Relaxed structures: In2Au2Sn

In In2Au2Sn, one Au atom in 12 was replaced by Li, Cu or Ga. All runs used one cell of 30 atoms, in which the atoms and the lattice relaxed.

In2Au2Sn (P-3m1), relaxed in PBEsol:
{"group": "P-3m1", "cell": {"a": 4.581, "c": 6.386}, "sites": [["Au", "2d", "1/3", "2/3", 0.2067], ["In", "2d", "1/3", "2/3", 0.6554], ["Sn", "1a", 0, 0, 0]]}

Li substituting for Au in In2Au2Sn (P-3m1), 1 in 12, relaxed in r2SCAN:
{"group": "P31m", "cell": {"a": 7.608, "c": 14.17}, "sites": [["Au", "1a", 0, 0, 0.8982], ["Au", "2b", "1/3", "2/3", 0.3748], ["Au", "2b", "1/3", "2/3", 0.8928], ["Au", "3c", 0, 0.6641, 0.096], ["Au", "3c", 0, 0.679, 0.6], ["In", "1a", 0, 0, 0.1715], ["In", "1a", 0, 0, 0.693], ["In", "2b", "1/3", "2/3", 0.1783], ["In", "2b", "1/3", "2/3", 0.6756], ["In", "3c", 0, 0.6651, 0.8148], ["In", "3c", 0, 0.7219, 0.3332], ["Li", "1a", 0, 0, 0.4953], ["Sn", "3c", 0, 0.3362, 0.9953], ["Sn", "3c", 0, 0.3688, 0.4937]]}

Li substituting for Au in In2Au2Sn (P-3m1), 1 in 12, relaxed in PBEsol (doubtful: it relaxed to a cell whose proportions differ from the given one's by over 8%):
{"group": "P31m", "cell": {"a": 7.839, "c": 12.988}, "sites": [["Au", "1a", 0, 0, 0.9091], ["Au", "2b", "1/3", "2/3", 0.3796], ["Au", "2b", "1/3", "2/3", 0.8913], ["Au", "3c", 0, 0.6735, 0.0998], ["Au", "3c", 0, 0.6802, 0.5973], ["In", "1a", 0, 0, 0.1839], ["In", "1a", 0, 0, 0.6901], ["In", "2b", "1/3", "2/3", 0.1669], ["In", "2b", "1/3", "2/3", 0.6703], ["In", "3c", 0, 0.669, 0.8212], ["In", "3c", 0, 0.6965, 0.3298], ["Li", "1a", 0, 0, 0.4735], ["Sn", "3c", 0, 0.3398, 0.998], ["Sn", "3c", 0, 0.3603, 0.4965]]}

Cu substituting for Au in In2Au2Sn (P-3m1), 1 in 12, relaxed in r2SCAN:
{"group": "P31m", "cell": {"a": 7.871, "c": 13.143}, "sites": [["Au", "1a", 0, 0, 0.8944], ["Au", "2b", "1/3", "2/3", 0.3905], ["Au", "2b", "1/3", "2/3", 0.8937], ["Au", "3c", 0, 0.6651, 0.6025], ["Au", "3c", 0, 0.6707, 0.1083], ["Cu", "1a", 0, 0, 0.4014], ["In", "1a", 0, 0, 0.1874], ["In", "1a", 0, 0, 0.6718], ["In", "2b", "1/3", "2/3", 0.1748], ["In", "2b", "1/3", "2/3", 0.6725], ["In", "3c", 0, 0.6668, 0.8234], ["In", "3c", 0, 0.6808, 0.331], ["Sn", "3c", 0, 0.3293, 0.4938], ["Sn", "3c", 0, 0.3331, 0.0016]]}

Cu substituting for Au in In2Au2Sn (P-3m1), 1 in 12, relaxed in PBEsol:
{"group": "P31m", "cell": {"a": 7.894, "c": 12.745}, "sites": [["Au", "1a", 0, 0, 0.8977], ["Au", "2b", "1/3", "2/3", 0.3936], ["Au", "2b", "1/3", "2/3", 0.8964], ["Au", "3c", 0, 0.6652, 0.6], ["Au", "3c", 0, 0.6704, 0.1048], ["Cu", "1a", 0, 0, 0.405], ["In", "1a", 0, 0, 0.185], ["In", "1a", 0, 0, 0.6709], ["In", "2b", "1/3", "2/3", 0.1728], ["In", "2b", "1/3", "2/3", 0.6714], ["In", "3c", 0, 0.6671, 0.8252], ["In", "3c", 0, 0.6804, 0.3314], ["Sn", "3c", 0, 0.3302, 0.4951], ["Sn", "3c", 0, 0.3338, 0.0012]]}

Ga substituting for Au in In2Au2Sn (P-3m1), 1 in 12, relaxed in r2SCAN:
{"group": "P31m", "cell": {"a": 7.767, "c": 13.697}, "sites": [["Au", "1a", 0, 0, 0.8936], ["Au", "2b", "1/3", "2/3", 0.3928], ["Au", "2b", "1/3", "2/3", 0.8959], ["Au", "3c", 0, 0.6662, 0.6075], ["Au", "3c", 0, 0.6667, 0.1028], ["Ga", "1a", 0, 0, 0.4009], ["In", "1a", 0, 0, 0.1798], ["In", "1a", 0, 0, 0.6774], ["In", "2b", "1/3", "2/3", 0.1778], ["In", "2b", "1/3", "2/3", 0.6787], ["In", "3c", 0, 0.6666, 0.8222], ["In", "3c", 0, 0.6688, 0.3203], ["Sn", "3c", 0, 0.3302, 0.9999], ["Sn", "3c", 0, 0.3395, 0.4999]]}

Ga substituting for Au in In2Au2Sn (P-3m1), 1 in 12, relaxed in PBEsol:
{"group": "P31m", "cell": {"a": 7.864, "c": 13.065}, "sites": [["Au", "1a", 0, 0, 0.8988], ["Au", "2b", "1/3", "2/3", 0.3929], ["Au", "2b", "1/3", "2/3", 0.8969], ["Au", "3c", 0, 0.6674, 0.1003], ["Au", "3c", 0, 0.6675, 0.606], ["Ga", "1a", 0, 0, 0.4045], ["In", "1a", 0, 0, 0.1748], ["In", "1a", 0, 0, 0.6764], ["In", "2b", "1/3", "2/3", 0.1721], ["In", "2b", "1/3", "2/3", 0.6765], ["In", "3c", 0, 0.6677, 0.8256], ["In", "3c", 0, 0.6691, 0.323], ["Sn", "3c", 0, 0.3327, 0.9985], ["Sn", "3c", 0, 0.3424, 0.5027]]}
